Relaxed structures: NbWAl10

In NbWAl10, one Nb atom in 4 was replaced by Zr or Ta. All runs used one cell of 48 atoms, in which the atoms and the lattice relaxed.

Zr substituting for Nb in NbWAl10 (P312), 1 in 4, relaxed in PBE (VASP):
{"group": "P312", "cell": {"a": 9.935, "c": 9.013}, "sites": [["Al", "1b", 0, 0, 0.5], ["Al", "1c", "1/3", "2/3", 0], ["Al", "1e", "2/3", "1/3", 0], ["Al", "1f", "2/3", "1/3", 0.5], ["Al", "3j", 0.1663, 0.3325, 0], ["Al", "3j", 0.3334, 0.1667, 0], ["Al", "3k", 0.163, 0.326, 0.5], ["Al", "3k", 0.5035, 0.007, 0.5], ["Al", "6l", 0.0032, 0.3392, 0.2494], ["Al", "6l", 0.1612, 0.4975, 0.7546], ["Al", "6l", 0.1649, 0.0031, 0.7528], ["Al", "6l", 0.5, 0.166, 0.7528], ["Nb", "3k", 0.3333, 0.1666, 0.5], ["W", "1a", 0, 0, 0], ["W", "3j", 0.5008, 0.0017, 0], ["Zr", "1d", "1/3", "2/3", 0.5]]}

Ta substituting for Nb in NbWAl10 (P312), 1 in 4, relaxed in PBE (VASP):
{"group": "P312", "cell": {"a": 9.901, "c": 8.981}, "sites": [["Al", "1b", 0, 0, 0.5], ["Al", "1c", "1/3", "2/3", 0], ["Al", "1e", "2/3", "1/3", 0], ["Al", "1f", "2/3", "1/3", 0.5], ["Al", "3j", 0.1667, 0.3334, 0], ["Al", "3j", 0.3333, 0.1667, 0], ["Al", "3k", 0.0002, 0.5001, 0.5], ["Al", "3k", 0.1666, 0.3333, 0.5], ["Al", "6l", 0.0002, 0.1643, 0.7515], ["Al", "6l", 0.164, 0.4999, 0.7515], ["Al", "6l", 0.3358, 0.0001, 0.2484], ["Al", "6l", 0.5001, 0.1641, 0.7515], ["Nb", "3k", 0.3333, 0.1666, 0.5], ["Ta", "1d", "1/3", "2/3", 0.5], ["W", "1a", 0, 0, 0], ["W", "3j", 0.0001, 0.5, 0]]}
